Trigonal Sc3Ag3TeSe5 from first principles

This crystal was built from ScAgTe2 (P-3m1) by replacing 83.3% of the Te by Se in an ordered pattern.

r2SCAN: meta-GGA DFT (VASP), gave the structure
G0W0@r2SCAN: many-body GW (VASP), at the r2SCAN geometry

Computing times, on virtual CPUs of a shared AMD EPYC server
Method | k-points | One run
r2SCAN (VASP) | 4×4×4 | 3.6 min on 2 CPUs
SCAN+rVV10 (VASP) | 4×4×4 | 3.4 min on 8 CPUs
PBE0 (VASP) | 2×3×3 | 7.1 min on 16 CPUs
HSE06 (VASP) | 2×3×3 | 7.7 min on 16 CPUs
G0W0@r2SCAN (VASP) | 2×2×2 | 15 min on 16 CPUs
evGW0@PBEsol (VASP) | 2×2×2 | 19 min on 16 CPUs
One run is the wall time to compute the 12-atom cell from scratch, at fixed geometry with those k-points, plus any analysis of its bands, orbitals and charges, which differs between methods.

The G0W0@r2SCAN gap is rough, as its basis and k-mesh aren't fully converged. Spin-orbit coupling is left out of the properties listed below, though the crystal holds Te.

The crystal is trigonal (P31m). Its primitive cell in POSCAR format:
Sc3Ag3TeSe5
1.0
0 0 6.695
0 6.8414 0
-5.9249 -3.4207 0
Sc Ag Se Te
3 3 5 1
Direct
0.4942 0.0089 0
0.4942 0.3244 0.6577
0.4942 0.6667 0.3423
0.0006 0.0259 0
0.0006 0.3074 0.6407
0.0006 0.6667 0.3593
0.2695 0.3359 0
0.2695 0.6667 0.6692
0.2695 0.9975 0.3308
0.7224 0 0.6667
0.7224 0.3333 0.3333
0.7625 0.6667 0

Band gap (eV): r2SCAN gives 0.88, G0W0@r2SCAN gives 1.57
Formation energy (eV/atom): r2SCAN gives −1.222
Volume per atom (Å³): r2SCAN gives 22.61
Bulk modulus (GPa): r2SCAN gives 66

In r2SCAN the gap is indirect; the valence edge is mainly Se p and Ag d; the conduction edge is mainly Sc d. The self-consistent evGW0@PBEsol in the program VASP gives a band gap of 1.72 eV. PBEsol in the program VASP disagrees on the band gap, giving 0.31 eV. PBE0 typically makes a semiconductor's gap 0.5 eV too wide. The hybrid PBE0 in the program VASP disagrees on the band gap, giving 2.05 eV.

At 0 K, the machine-learned potential PET-MAD-S 1.6+D3(BJ) finds no imaginary vibration at the zone centre. Its r2SCAN energy of mixing from ScAgTe2 and ScAgSe2 in the P-3m1 structure is +5 meV/atom.